Relaxed structures: N

A uniaxial stress strained pure N along [001]. Positive strain is tensile. The atoms and the rest of the lattice relaxed, so that the only stress is the imposed one.

N (C2/c), relaxed in r2SCAN+D3(BJ) (GPAW):
{"group": "C2/c", "cell": {"a": 6.192, "b": 3.955, "c": 6.897, "beta": 109.34}, "sites": [["N", "8f", 0.2424, 0.1515, 0.9426]]}

N (C2/c), -2% uniaxial strain along [001], relaxed in rev-vdW-DF2 (Quantum ESPRESSO):
{"group": "C2/c", "cell": {"a": 6.218, "b": 4.147, "c": 6.846, "beta": 107.68}, "sites": [["N", "8f", 0.2422, 0.1484, 0.4457]]}

N (C2/c), -2% uniaxial strain along [001], relaxed in r2SCAN+D3(BJ) (GPAW):
{"group": "C2/c", "cell": {"a": 6.109, "b": 4.049, "c": 6.712, "beta": 106.67}, "sites": [["N", "8f", 0.2374, 0.1478, 0.4447]]}

N (C2/c), -1% uniaxial strain along [001], relaxed in rev-vdW-DF2 (Quantum ESPRESSO) (doubtful):
{"group": "C2/c", "cell": {"a": 6.248, "b": 4.111, "c": 6.916, "beta": 108.34}, "sites": [["N", "8f", 0.2423, 0.1491, 0.4451]]}

N (C2/c), -1% uniaxial strain along [001], relaxed in r2SCAN+D3(BJ) (GPAW):
{"group": "C2/c", "cell": {"a": 6.198, "b": 3.996, "c": 6.778, "beta": 109.47}, "sites": [["N", "8f", 0.2445, 0.1498, 0.9437]]}

N (C2/c), +1% uniaxial strain along [001], relaxed in rev-vdW-DF2 (Quantum ESPRESSO) (doubtful):
{"group": "C2/c", "cell": {"a": 6.294, "b": 4.053, "c": 7.055, "beta": 109.58}, "sites": [["N", "8f", 0.2429, 0.1508, 0.9441]]}

N (C2/c), +1% uniaxial strain along [001], relaxed in r2SCAN+D3(BJ) (GPAW):
{"group": "C2/c", "cell": {"a": 6.087, "b": 3.963, "c": 6.917, "beta": 107.54}, "sites": [["N", "8f", 0.239, 0.1507, 0.4431]]}

N (C2/c), +2% uniaxial strain along [001], relaxed in rev-vdW-DF2 (Quantum ESPRESSO):
{"group": "C2/c", "cell": {"a": 6.259, "b": 3.981, "c": 7.13, "beta": 107.61}, "sites": [["N", "8f", 0.238, 0.1565, 0.4401]]}

N (C2/c), +2% uniaxial strain along [001], other dimensions held, relaxed in rev-vdW-DF2 (Quantum ESPRESSO) (doubtful):
{"group": "C2/c", "cell": {"a": 6.29, "b": 4.08, "c": 7.128, "beta": 109.51}, "sites": [["N", "8f", 0.2417, 0.1506, 0.945]]}

N (C2/c), +2% uniaxial strain along [001], other dimensions held, relaxed in r2SCAN+D3(BJ) (VASP):
{"group": "C2/c", "cell": {"a": 6.122, "b": 4.003, "c": 6.907, "beta": 109.16}, "sites": [["N", "8f", 0.2426, 0.1458, 0.9456]]}

N (C2/c), +2% uniaxial strain along [001], other dimensions held, relaxed in PBEsol+D3 (SIESTA) (doubtful: it relaxed to a cell whose proportions differ from the given one's by over 8%):
{"group": "C2/c", "cell": {"a": 5.563, "b": 3.948, "c": 6.316, "beta": 106.45}, "sites": [["N", "8f", 0.2404, 0.1371, 0.4432]]}
